Relaxed structures: Ga4Al2P5N

In Ga4Al2P5N, one Al atom in 6 was replaced by Si, Zn or Pb. All runs used one cell of 36 atoms, in which the atoms and the lattice relaxed.

Si substituting for Al in Ga4Al2P5N (C2), 1 in 6, relaxed in r2SCAN:
36
Lattice="0.013 7.5271 -0.0046 -5.6001 1.8768 -7.8411 -5.5985 1.8672 7.8378" pbc="T T T"
P -5.582 3.758 -6.688
P -5.579 7.528 -6.615
Ga -7.405 3.695 -5.261
Ga -3.797 3.834 -5.224
P -3.719 1.877 -3.893
P -7.461 5.63 -3.917
P -3.738 5.65 -3.78
P -7.445 9.402 -3.833
Ga -9.289 5.431 -2.466
Ga -5.579 9.242 -2.463
Ga -9.305 9.589 -2.451
Ga -1.886 2.066 -2.437
Ga -1.843 5.462 -2.43
Ga -5.658 5.796 -2.445
N -9.327 3.747 -1.273
P -5.588 3.752 -1.269
N -1.844 3.762 -1.258
P -9.241 7.507 -1.267
P -1.885 7.531 -1.264
N -5.718 7.51 -1.179
Al -10.955 3.729 -0.207
Al -3.465 3.742 -0.188
Al -7.709 3.762 -0.221
Al -0.228 3.783 -0.183
Si -7.236 7.493 -0.165
Al -4.009 7.542 -0.169
P -7.439 9.348 1.149
P -3.732 1.88 1.242
P -3.722 5.64 1.163
P -7.458 5.677 1.214
Ga -5.619 1.905 2.628
Ga -5.523 5.593 2.604
Ga -1.899 5.697 2.587
Ga -9.283 9.319 2.602
P -5.604 3.762 4.033
P -5.581 7.501 3.986

Si substituting for Al in Ga4Al2P5N (C2), 1 in 6, relaxed in PBEsol:
36
Lattice="0.011 7.5136 -0.0036 -5.5985 1.874 -7.8059 -5.5937 1.8664 7.8006" pbc="T T T"
P -5.577 3.752 -6.664
P -5.575 7.516 -6.578
Ga -7.395 3.685 -5.24
Ga -3.801 3.831 -5.193
P -3.719 1.872 -3.874
P -7.458 5.621 -3.907
P -7.441 9.386 -3.811
P -3.74 5.641 -3.749
Ga -9.282 5.418 -2.46
Ga -1.888 2.066 -2.422
Ga -1.841 5.451 -2.414
Ga -5.664 5.794 -2.427
Ga -5.577 9.216 -2.442
Ga -9.305 9.577 -2.443
N -9.322 3.743 -1.282
P -5.584 3.746 -1.256
N -1.841 3.756 -1.261
P -9.238 7.494 -1.264
P -1.886 7.519 -1.251
N -5.722 7.499 -1.186
Al -10.944 3.722 -0.213
Al -3.457 3.732 -0.191
Al -7.709 3.761 -0.222
Al -0.227 3.781 -0.186
Si -7.238 7.479 -0.164
Al -4.016 7.534 -0.175
P -3.72 5.632 1.15
P -7.436 9.335 1.142
P -3.728 1.876 1.24
P -7.456 5.667 1.216
Ga -5.618 1.905 2.615
Ga -5.517 5.582 2.59
Ga -1.902 5.692 2.573
Ga -9.274 9.302 2.593
P -5.603 3.757 4.019
P -5.58 7.489 3.963

Zn substituting for Al in Ga4Al2P5N (C2), 1 in 6, relaxed in r2SCAN:
36
Lattice="-0.0164 7.4411 -0.0078 -5.6215 1.8807 -7.8928 -5.6515 1.8644 7.9104" pbc="T T T"
P -5.64 3.745 -6.697
P -5.647 7.463 -6.624
Ga -7.462 3.686 -5.255
Ga -3.796 3.783 -5.293
P -3.76 1.884 -3.901
P -7.515 5.609 -3.886
P -3.758 5.584 -3.839
P -7.524 9.322 -3.807
Ga -1.896 2.048 -2.48
Ga -1.872 5.404 -2.487
Ga -5.639 5.801 -2.473
Ga -5.621 9.111 -2.469
Ga -9.422 9.495 -2.463
Ga -9.374 5.433 -2.45
N -9.392 3.747 -1.25
P -5.643 3.737 -1.271
N -1.904 3.726 -1.273
P -1.872 7.445 -1.271
N -5.545 7.456 -1.34
P -9.437 7.475 -1.235
Al -11.009 3.733 -0.161
Al -7.768 3.749 -0.192
Al -3.521 3.715 -0.181
Al -0.28 3.736 -0.197
Zn -7.269 7.428 -0.198
Al -4.014 7.463 -0.2
P -3.774 5.592 1.193
P -7.557 9.317 1.217
P -3.763 1.866 1.274
P -7.528 5.589 1.301
Ga -5.698 1.916 2.618
Ga -5.601 5.527 2.62
Ga -1.954 5.643 2.625
Ga -9.369 9.272 2.634
P -5.658 7.448 3.995
P -5.645 3.725 4.088

Zn substituting for Al in Ga4Al2P5N (C2), 1 in 6, relaxed in PBEsol:
36
Lattice="-0.0188 7.4217 -0.0087 -5.616 1.8786 -7.8691 -5.6445 1.8605 7.8852" pbc="T T T"
P -5.636 3.739 -6.682
P -5.643 7.445 -6.6
Ga -3.794 3.779 -5.281
Ga -7.453 3.676 -5.241
P -3.756 1.881 -3.894
P -7.51 5.597 -3.879
P -3.757 5.571 -3.822
P -7.519 9.302 -3.791
Ga -1.898 2.045 -2.471
Ga -1.869 5.388 -2.478
Ga -5.639 5.787 -2.466
Ga -5.616 9.09 -2.463
Ga -9.416 9.476 -2.452
Ga -9.362 5.422 -2.439
N -9.381 3.741 -1.255
P -5.637 3.73 -1.263
N -1.902 3.717 -1.28
N -5.553 7.439 -1.339
P -1.875 7.427 -1.261
P -9.414 7.461 -1.22
Al -10.993 3.724 -0.165
Al -7.762 3.743 -0.19
Al -3.513 3.704 -0.185
Al -0.28 3.73 -0.203
Zn -7.252 7.406 -0.204
Al -4.019 7.447 -0.201
P -3.772 5.579 1.186
P -7.551 9.283 1.199
P -3.76 1.863 1.276
P -7.518 5.587 1.293
Ga -5.699 1.916 2.609
Ga -5.596 5.508 2.612
Ga -1.956 5.633 2.616
Ga -9.355 9.246 2.623
P -5.652 7.43 3.979
P -5.639 3.716 4.082

Pb substituting for Al in Ga4Al2P5N (C2), 1 in 6, relaxed in r2SCAN:
36
Lattice="0.0055 7.5352 -0.0045 -5.6433 1.8844 -7.9057 -5.7288 1.875 7.9645" pbc="T T T"
P -5.68 3.765 -6.698
P -5.673 7.545 -6.625
Ga -3.853 3.798 -5.265
Ga -7.513 3.711 -5.229
Ga -3.767 7.51 -5.23
P -3.775 1.911 -3.882
P -3.732 5.629 -3.871
P -7.545 5.667 -3.862
P -7.551 9.412 -3.779
Ga -1.889 2.072 -2.481
Ga -9.451 5.453 -2.452
Ga -1.857 5.459 -2.49
Ga -5.598 5.845 -2.509
Ga -5.59 9.241 -2.477
Ga -9.493 9.616 -2.47
N -5.335 7.542 -1.462
P -5.696 3.782 -1.265
N -1.952 3.767 -1.263
P -9.724 7.542 -1.329
P -1.793 7.529 -1.297
N -9.468 3.765 -1.231
Al -7.837 3.766 -0.193
Al -3.574 3.755 -0.164
Al -0.355 3.785 -0.158
Al -3.904 7.551 -0.212
Al -11.083 3.749 -0.116
Pb -7.38 7.473 -0.099
P -3.796 5.661 1.204
P -3.796 1.876 1.284
P -7.649 9.59 1.361
P -7.624 5.405 1.47
Ga -5.737 1.94 2.659
Ga -5.599 5.574 2.686
Ga -1.971 5.716 2.656
P -5.719 7.533 4.009
P -5.698 3.746 4.121

Pb substituting for Al in Ga4Al2P5N (C2), 1 in 6, relaxed in PBEsol:
36
Lattice="0.0063 7.5258 -0.0041 -5.6318 1.8811 -7.8849 -5.7084 1.8724 7.9374" pbc="T T T"
P -5.663 3.758 -6.695
P -5.655 7.536 -6.611
Ga -7.488 3.702 -5.226
Ga -3.853 3.794 -5.248
Ga -3.757 7.503 -5.214
P -3.771 1.907 -3.867
P -3.723 5.625 -3.856
P -7.524 5.657 -3.87
P -7.53 9.4 -3.778
Ga -1.888 2.074 -2.467
Ga -1.85 5.447 -2.477
Ga -5.597 5.839 -2.505
Ga -5.589 9.225 -2.467
Ga -9.464 9.606 -2.47
Ga -9.411 5.442 -2.448
N -5.373 7.527 -1.44
N -9.444 3.756 -1.253
P -5.677 3.778 -1.27
N -1.941 3.763 -1.27
P -9.668 7.531 -1.335
P -1.799 7.519 -1.292
Al -3.557 3.746 -0.17
Al -7.817 3.766 -0.224
Al -0.342 3.784 -0.165
Al -3.913 7.542 -0.212
Al -11.049 3.737 -0.132
Pb -7.361 7.465 -0.052
P -3.785 5.651 1.192
P -3.785 1.874 1.28
P -7.618 9.613 1.359
P -7.598 5.365 1.473
Ga -1.963 5.71 2.64
Ga -5.713 1.943 2.659
Ga -5.573 5.562 2.681
P -5.702 7.52 3.994
P -5.676 3.745 4.121
